Relaxed structures: Co4HfZrSi4

Films of Co4HfZrSi4 with (010) faces were cut to different thicknesses. Each has the bulk's composition, and bare surfaces. Indices refer to the conventional cell of the ordered crystal (C2/m). On the tetragonal axes of the simpler crystal in which Zr and Hf aren't told apart, (010) is of the type {100}. The in-plane lattice was held at the bulk's, and all atoms relaxed.

The (010) surface of Co4HfZrSi4 (C2/m), 3.7 Å film, relaxed in PBEsol (GPAW):
20
Lattice="10.2727 0.0042 0 -2.6722 6.9078 0 0 0 14.8483" pbc="T T F"
Si 8.351 1.255 6.183
Si 0.559 2.212 6.18
Si 7.041 4.7 6.18
Si -0.75 5.657 6.183
Co 2.292 0.895 6.593
Co 6.611 2.566 6.584
Co 0.989 4.346 6.584
Co 5.309 6.017 6.593
Zr 5.136 0.002 7.179
Hf 3.8 3.456 7.218
Hf 0 0 7.63
Zr -1.336 3.454 7.67
Co 7.462 0.894 8.264
Co 1.509 2.561 8.255
Co 6.092 4.351 8.255
Co 0.139 6.018 8.264
Si 3.241 1.244 8.668
Si 5.722 2.205 8.665
Si 1.878 4.707 8.665
Si 4.36 5.668 8.668

The (010) surface of Co4HfZrSi4 (C2/m), 5.5 Å film, relaxed in PBEsol (GPAW):
30
Lattice="10.2727 0.0042 0 -2.6722 6.9078 0 0 0 16.6965" pbc="T T F"
Si 8.442 1.287 6.335
Si -0.842 5.625 6.335
Si 0.438 2.158 6.359
Si 7.163 4.754 6.359
Co 2.226 0.882 6.542
Co 6.676 2.606 6.529
Co 0.925 4.306 6.529
Co 5.375 6.031 6.542
Zr 5.136 0.002 6.707
Hf 3.8 3.456 6.742
Hf 0 0 8.348
Co 7.463 0.902 8.348
Si 3.353 1.292 8.348
Si 5.591 2.157 8.348
Co 1.481 2.557 8.348
Zr -1.336 3.454 8.348
Co 6.12 4.355 8.348
Si 2.009 4.755 8.348
Si 4.247 5.62 8.348
Co 0.137 6.01 8.348
Zr 5.136 0.002 9.99
Hf 3.8 3.456 9.955
Co 2.226 0.882 10.154
Co 6.676 2.606 10.168
Co 0.925 4.306 10.168
Co 5.375 6.031 10.154
Si 0.438 2.158 10.338
Si 7.163 4.754 10.338
Si 8.442 1.287 10.362
Si -0.842 5.625 10.362

The (010) surface of Co4HfZrSi4 (C2/m), 7.4 Å film, relaxed in PBEsol (GPAW):
40
Lattice="10.2727 0.0042 0 -2.6722 6.9078 0 0 0 18.5448" pbc="T T F"
Si 8.42 1.276 6.324
Si -0.82 5.636 6.324
Si 0.46 2.165 6.352
Si 7.14 4.747 6.352
Co 2.259 0.897 6.55
Co 6.644 2.596 6.54
Co 0.956 4.316 6.54
Co 5.342 6.015 6.55
Zr 5.136 0.002 6.737
Hf 3.8 3.456 6.777
Hf 0 0 8.217
Zr -1.336 3.454 8.209
Co 7.389 0.873 8.317
Co 1.563 2.59 8.327
Co 6.038 4.322 8.327
Co 0.211 6.039 8.317
Si 3.382 1.301 8.403
Si 5.56 2.144 8.404
Si 2.04 4.769 8.404
Si 4.218 5.611 8.403
Si 8.513 1.317 10.14
Si 0.418 2.155 10.142
Si 7.183 4.757 10.142
Si -0.912 5.595 10.14
Co 2.237 0.866 10.218
Co 6.684 2.587 10.228
Co 0.917 4.325 10.228
Co 5.363 6.046 10.218
Zr 5.136 0.002 10.336
Hf 3.8 3.456 10.327
Hf 0 0 11.768
Zr -1.336 3.454 11.808
Co 7.429 0.865 12.005
Co 1.542 2.559 11.995
Co 6.059 4.353 11.995
Co 0.172 6.048 12.005
Si 3.34 1.291 12.193
Si 5.653 2.184 12.221
Si 1.948 4.728 12.221
Si 4.261 5.621 12.193
